Relaxed structures: ZrTi4Ir

Biaxial strain was applied to ZrTi4Ir in the (001) plane. Positive strain is tensile. Indices refer to the conventional cell of the ordered crystal (C2/m). The atoms and the rest of the lattice relaxed, so that the only stress is the imposed one.

ZrTi4Ir (C2/m), relaxed in r2SCAN (VASP):
{"group": "C2/m", "cell": {"a": 9.813, "b": 4.527, "c": 5.583, "beta": 123.23}, "sites": [["Ir", "2c", 0, 0, 0.5], ["Ti", "4i", 0.1569, 0.5, 0.8142], ["Ti", "4i", 0.1998, 0.5, 0.3415], ["Zr", "2a", 0, 0, 0]]}

ZrTi4Ir (C2/m), relaxed in PBEsol (VASP):
{"group": "C2/m", "cell": {"a": 9.679, "b": 4.488, "c": 5.521, "beta": 123.63}, "sites": [["Ir", "2c", 0, 0, 0.5], ["Ti", "4i", 0.1565, 0.5, 0.8142], ["Ti", "4i", 0.1956, 0.5, 0.3447], ["Zr", "2a", 0, 0, 0]]}

ZrTi4Ir (C2/m), relaxed in BEEF-vdW (VASP):
{"group": "C2/m", "cell": {"a": 9.807, "b": 4.548, "c": 5.591, "beta": 123.46}, "sites": [["Ir", "2c", 0, 0, 0.5], ["Ti", "4i", 0.1565, 0.5, 0.8145], ["Ti", "4i", 0.1965, 0.5, 0.3434], ["Zr", "2a", 0, 0, 0]]}

ZrTi4Ir (C2/m), +0.75% biaxial strain in the (001) plane, relaxed in r2SCAN (VASP):
{"group": "C2/m", "cell": {"a": 9.886, "b": 4.561, "c": 5.577, "beta": 123.69}, "sites": [["Ir", "2c", 0, 0, 0.5], ["Ti", "4i", 0.1572, 0.5, 0.814], ["Ti", "4i", 0.2003, 0.5, 0.3416], ["Zr", "2a", 0, 0, 0]]}

ZrTi4Ir (C2/m), +0.75% biaxial strain in the (001) plane, relaxed in PBEsol (VASP):
{"group": "C2/m", "cell": {"a": 9.751, "b": 4.522, "c": 5.513, "beta": 124.08}, "sites": [["Ir", "2c", 0, 0, 0.5], ["Ti", "4i", 0.1568, 0.5, 0.8144], ["Ti", "4i", 0.1963, 0.5, 0.3446], ["Zr", "2a", 0, 0, 0]]}

ZrTi4Ir (C2/m), +0.75% biaxial strain in the (001) plane, relaxed in BEEF-vdW (VASP):
{"group": "C2/m", "cell": {"a": 9.881, "b": 4.582, "c": 5.584, "beta": 123.93}, "sites": [["Ir", "2c", 0, 0, 0.5], ["Ti", "4i", 0.1568, 0.5, 0.8144], ["Ti", "4i", 0.197, 0.5, 0.3434], ["Zr", "2a", 0, 0, 0]]}

ZrTi4Ir (C2/m), +1.5% biaxial strain in the (001) plane, relaxed in r2SCAN (VASP):
{"group": "C2/m", "cell": {"a": 9.941, "b": 4.595, "c": 5.572, "beta": 123.97}, "sites": [["Ir", "2c", 0, 0, 0.5], ["Ti", "4i", 0.1574, 0.5, 0.5011], ["Ti", "4i", 0.2007, 0.5, 0.0599], ["Zr", "2a", 0, 0, 0]]}

ZrTi4Ir (C2/m), +1.5% biaxial strain in the (001) plane, relaxed in PBEsol (VASP):
{"group": "C2/m", "cell": {"a": 9.758, "b": 4.555, "c": 5.505, "beta": 123.93}, "sites": [["Ir", "2c", 0, 0, 0.5], ["Ti", "4i", 0.1571, 0.5, 0.4998], ["Ti", "4i", 0.1969, 0.5, 0.0493], ["Zr", "2a", 0, 0, 0]]}

ZrTi4Ir (C2/m), +1.5% biaxial strain in the (001) plane, relaxed in BEEF-vdW (VASP):
{"group": "C2/m", "cell": {"a": 9.909, "b": 4.616, "c": 5.577, "beta": 123.97}, "sites": [["Ir", "2c", 0, 0, 0.5], ["Ti", "4i", 0.157, 0.5, 0.4998], ["Ti", "4i", 0.1975, 0.5, 0.0517], ["Zr", "2a", 0, 0, 0]]}

ZrTi4Ir (C2/m), +2.25% biaxial strain in the (001) plane, relaxed in r2SCAN (VASP):
{"group": "C2/m", "cell": {"a": 9.895, "b": 4.629, "c": 5.567, "beta": 123.37}, "sites": [["Ir", "2c", 0, 0, 0.5], ["Ti", "4i", 0.1577, 0.5, 0.502], ["Ti", "4i", 0.2011, 0.5, 0.061], ["Zr", "2a", 0, 0, 0]]}

ZrTi4Ir (C2/m), +2.25% biaxial strain in the (001) plane, relaxed in PBEsol (VASP):
{"group": "C2/m", "cell": {"a": 9.715, "b": 4.589, "c": 5.498, "beta": 123.32}, "sites": [["Ir", "2c", 0, 0, 0.5], ["Ti", "4i", 0.1573, 0.5, 0.5004], ["Ti", "4i", 0.1973, 0.5, 0.0507], ["Zr", "2a", 0, 0, 0]]}

ZrTi4Ir (C2/m), +2.25% biaxial strain in the (001) plane, relaxed in BEEF-vdW (VASP):
{"group": "C2/m", "cell": {"a": 9.863, "b": 4.65, "c": 5.571, "beta": 123.36}, "sites": [["Ir", "2c", 0, 0, 0.5], ["Ti", "4i", 0.1573, 0.5, 0.5005], ["Ti", "4i", 0.1979, 0.5, 0.0528], ["Zr", "2a", 0, 0, 0]]}

ZrTi4Ir (C2/m), +2.25% biaxial strain in the (001) plane, other dimensions held, relaxed in r2SCAN (VASP):
{"group": "C2/m", "cell": {"a": 10.034, "b": 4.629, "c": 5.621, "beta": 123.82}, "sites": [["Ir", "2c", 0, 0, 0.5], ["Ti", "4i", 0.1573, 0.5, 0.8133], ["Ti", "4i", 0.2027, 0.5, 0.3417], ["Zr", "2a", 0, 0, 0]]}

ZrTi4Ir (C2/m), +2.25% biaxial strain in the (001) plane, other dimensions held, relaxed in PBEsol (VASP):
{"group": "C2/m", "cell": {"a": 9.889, "b": 4.589, "c": 5.56, "beta": 124.16}, "sites": [["Ir", "2c", 0, 0, 0.5], ["Ti", "4i", 0.1569, 0.5, 0.5001], ["Ti", "4i", 0.199, 0.5, 0.0535], ["Zr", "2a", 0, 0, 0]]}

ZrTi4Ir (C2/m), +2.25% biaxial strain in the (001) plane, other dimensions held, relaxed in BEEF-vdW (VASP):
{"group": "C2/m", "cell": {"a": 10.029, "b": 4.65, "c": 5.63, "beta": 124.04}, "sites": [["Ir", "2c", 0, 0, 0.5], ["Ti", "4i", 0.157, 0.5, 0.814], ["Ti", "4i", 0.1996, 0.5, 0.3431], ["Zr", "2a", 0, 0, 0]]}
